Monoclinic MgZnPbSnS4 from first principles

MgZnPbSnS4 was built from Mg2PbSnS4 (P2/m; itself made from PbS by substitution) by replacing 50% of the Mg by Zn in an ordered pattern.

r2SCAN: meta-GGA DFT (our DFT code), gave the structure
HSE06: hybrid DFT (VASP), at the r2SCAN geometry
PBEsol: plane-wave DFT (our DFT code), relaxed for itself

Computing times, on virtual CPUs of a shared Intel Xeon server
Method | k-points | One run
r2SCAN (our DFT code) | 4×7×4 | 3.6 min on 2 CPUs
r2SCAN (GPAW) | 4×7×4 | not given
PBEsol (our DFT code) | 4×7×4 | 95 s on 1 CPU
rMS-RPBEl (VASP) | 4×7×4 | not given
rSCAN (VASP) | 4×7×4 | not given
HSE06 (VASP) | 2×4×2 | not given
PBEsol0 (our DFT code) | 2×4×2 | 2.5 min on 1 CPU
One run is the wall time to compute the 8-atom cell from scratch, at fixed geometry with those k-points, plus any analysis of its bands, orbitals and charges, which differs between methods.

Spin-orbit coupling is left out of the properties listed below, though the crystal holds Pb. The formation energy's elemental references include the S8 molecule.

Monoclinic, P2/m (No. 10), with a = 6.724 Å, b = 3.870 Å, c = 6.888 Å, β = 109.1°
Zn 1a (0, 0, 0)
Mg 1e (1/2, 1/2, 0)
S 2m (0.743, 0, 0.215), 2n (0.230, 1/2, 0.209)
Sn 1f (0, 1/2, 1/2)
Pb 1g (1/2, 0, 1/2)

Mg has 6 S at 2.65 to 2.66 Å; Zn has 6 S at 2.60 to 2.61 Å; Sn has 6 S at 2.89 to 2.90 Å.

Property | Method and value
Band gap (eV) | r2SCAN gives 0.07, HSE06 gives 0.43, PBEsol gives 0.00
Formation energy (eV/atom) | r2SCAN gives −0.797, PBEsol gives −0.708
Volume per atom (Å³) | r2SCAN gives 21.17, PBEsol gives 20.58
Bulk modulus (GPa) | PBEsol gives 72
Shear modulus (GPa) | PBEsol gives 30
Debye temperature from elasticity (K) | PBEsol gives 285

The hybrid PBEsol0 in our DFT code disagrees on the band gap, giving 0.97 eV. The hybrid PBEsol0 in the program VASP has no result, as it ends with partly filled bands, in which exact exchange at long range can trap a run.

At 0 K, PBEsol finds no imaginary vibration at the zone centre, though the machine-learned potential MACE-MPA-0 finds it unstable, with imaginary vibration in a supercell of 64 atoms (down to 53i cm⁻¹).